Relaxed structures: InO

Biaxial strain was applied to InO in the (001) plane. Positive strain is tensile. The atoms and the rest of the lattice relaxed, so that the only stress is the imposed one.

InO (I4/mmm), relaxed in LDA (VASP):
{"group": "I4/mmm", "cell": {"a": 3.873, "c": 9.398}, "sites": [["In", "4e", 0, 0, 0.1445], ["O", "4d", 0, 0.5, 0.25]]}

InO (I4/mmm), relaxed in MS2 (VASP):
{"group": "I4/mmm", "cell": {"a": 3.916, "c": 9.495}, "sites": [["In", "4e", 0, 0, 0.1454], ["O", "4d", 0, 0.5, 0.25]]}

InO (I4/mmm), -1% biaxial strain in the (001) plane, relaxed in r2SCAN (VASP):
{"group": "I4/mmm", "cell": {"a": 3.884, "c": 9.577}, "sites": [["In", "4e", 0, 0, 0.1445], ["O", "4d", 0, 0.5, 0.25]]}

InO (I4/mmm), -1% biaxial strain in the (001) plane, relaxed in PBEsol (Quantum ESPRESSO):
{"group": "I4/mmm", "cell": {"a": 3.878, "c": 9.545}, "sites": [["In", "4e", 0, 0, 0.144], ["O", "4d", 0, 0.5, 0.25]]}

InO (I4/mmm), -1% biaxial strain in the (001) plane, relaxed in LDA (VASP):
{"group": "I4/mmm", "cell": {"a": 3.834, "c": 9.461}, "sites": [["In", "4e", 0, 0, 0.1434], ["O", "4d", 0, 0.5, 0.25]]}

InO (I4/mmm), +1% biaxial strain in the (001) plane, relaxed in r2SCAN (VASP):
{"group": "I4/mmm", "cell": {"a": 3.962, "c": 9.449}, "sites": [["In", "4e", 0, 0, 0.1468], ["O", "4d", 0, 0.5, 0.25]]}

InO (I4/mmm), +1% biaxial strain in the (001) plane, relaxed in PBEsol (Quantum ESPRESSO):
{"group": "I4/mmm", "cell": {"a": 3.956, "c": 9.415}, "sites": [["In", "4e", 0, 0, 0.1463], ["O", "4d", 0, 0.5, 0.25]]}

InO (I4/mmm), +1% biaxial strain in the (001) plane, relaxed in LDA (VASP):
{"group": "I4/mmm", "cell": {"a": 3.912, "c": 9.333}, "sites": [["In", "4e", 0, 0, 0.1457], ["O", "4d", 0, 0.5, 0.25]]}

InO (I4/mmm), +2% biaxial strain in the (001) plane, relaxed in r2SCAN (VASP):
{"group": "I4/mmm", "cell": {"a": 4.001, "c": 9.383}, "sites": [["In", "4e", 0, 0, 0.1479], ["O", "4d", 0, 0.5, 0.25]]}

InO (I4/mmm), +2% biaxial strain in the (001) plane, relaxed in PBEsol (Quantum ESPRESSO):
{"group": "I4/mmm", "cell": {"a": 3.995, "c": 9.349}, "sites": [["In", "4e", 0, 0, 0.1475], ["O", "4d", 0, 0.5, 0.25]]}

InO (I4/mmm), +2% biaxial strain in the (001) plane, relaxed in LDA (VASP):
{"group": "I4/mmm", "cell": {"a": 3.95, "c": 9.267}, "sites": [["In", "4e", 0, 0, 0.1469], ["O", "4d", 0, 0.5, 0.25]]}

InO (I4/mmm), +2% biaxial strain in the (001) plane, relaxed in MS2 (VASP):
{"group": "I4/mmm", "cell": {"a": 3.995, "c": 9.363}, "sites": [["In", "4e", 0, 0, 0.1476], ["O", "4d", 0, 0.5, 0.25]]}

InO (I4/mmm), +2% biaxial strain in the (001) plane, other dimensions held, relaxed in r2SCAN (VASP):
{"group": "I4/mmm", "cell": {"a": 4.001, "c": 9.513}, "sites": [["In", "4e", 0, 0, 0.1478], ["O", "4d", 0, 0.5, 0.25]]}

InO (I4/mmm), +2% biaxial strain in the (001) plane, other dimensions held, relaxed in PBEsol (Quantum ESPRESSO):
{"group": "I4/mmm", "cell": {"a": 3.995, "c": 9.48}, "sites": [["In", "4e", 0, 0, 0.1474], ["O", "4d", 0, 0.5, 0.25]]}

InO (I4/mmm), +2% biaxial strain in the (001) plane, other dimensions held, relaxed in LDA (VASP):
{"group": "I4/mmm", "cell": {"a": 3.95, "c": 9.399}, "sites": [["In", "4e", 0, 0, 0.1468], ["O", "4d", 0, 0.5, 0.25]]}
